Relaxed structures: AlAs

In AlAs, a fraction x of the As atoms was replaced by Sb. Every composition used one cell of 8 atoms with 4 of these sites, and the atoms and the lattice relaxed.

AlAs (F-43m), relaxed in r2SCAN+D3(BJ) (VASP):
{"group": "F-43m", "cell": {"a": 5.651}, "sites": [["Al", "4a", 0, 0, 0], ["As", "4d", 0.25, 0.25, 0.75]]}

AlAs (F-43m), relaxed in PBE+D3(BJ) (SIESTA):
{"group": "F-43m", "cell": {"a": 5.699}, "sites": [["Al", "4a", 0, 0, 0], ["As", "4d", 0.25, 0.25, 0.75]]}

Al4SbAs3 (P-43m), relaxed in r2SCAN+D3(BJ) (VASP):
{"group": "P-43m", "cell": {"a": 5.777}, "sites": [["Al", "4e", 0.2406, 0.2406, 0.7594], ["As", "3d", 0, 0, 0.5], ["Sb", "1b", 0.5, 0.5, 0.5]]}

Al4SbAs3 (P-43m), relaxed in PBE+D3(BJ) (SIESTA):
{"group": "P-43m", "cell": {"a": 5.82}, "sites": [["Al", "4e", 0.241, 0.241, 0.759], ["As", "3d", 0, 0, 0.5], ["Sb", "1b", 0.5, 0.5, 0.5]]}

Al2SbAs (P-4m2), relaxed in RPBE+D3 (GPAW):
{"group": "P-4m2", "cell": {"a": 4.206, "c": 5.951}, "sites": [["Al", "2g", 0, 0.5, 0.2316], ["As", "1b", 0.5, 0.5, 0], ["Sb", "1d", 0, 0, 0.5]]}

Al2SbAs (P-4m2), relaxed in PBE+D3(BJ) (SIESTA):
{"group": "P-4m2", "cell": {"a": 4.197, "c": 5.944}, "sites": [["Al", "2g", 0, 0.5, 0.2315], ["As", "1b", 0.5, 0.5, 0], ["Sb", "1d", 0, 0, 0.5]]}

Al4Sb3As (P-43m), relaxed in r2SCAN+D3(BJ) (VASP):
{"group": "P-43m", "cell": {"a": 6.028}, "sites": [["Al", "4e", 0.2399, 0.2399, 0.2399], ["As", "1a", 0, 0, 0], ["Sb", "3c", 0, 0.5, 0.5]]}

Al4Sb3As (P-43m), relaxed in PBE+D3(BJ) (SIESTA):
{"group": "P-43m", "cell": {"a": 6.058}, "sites": [["Al", "4e", 0.2405, 0.2405, 0.2405], ["As", "1a", 0, 0, 0], ["Sb", "3c", 0, 0.5, 0.5]]}

AlSb (F-43m), relaxed in RPBE+D3 (GPAW):
{"group": "F-43m", "cell": {"a": 6.192}, "sites": [["Al", "4a", 0, 0, 0], ["Sb", "4d", 0.25, 0.25, 0.75]]}
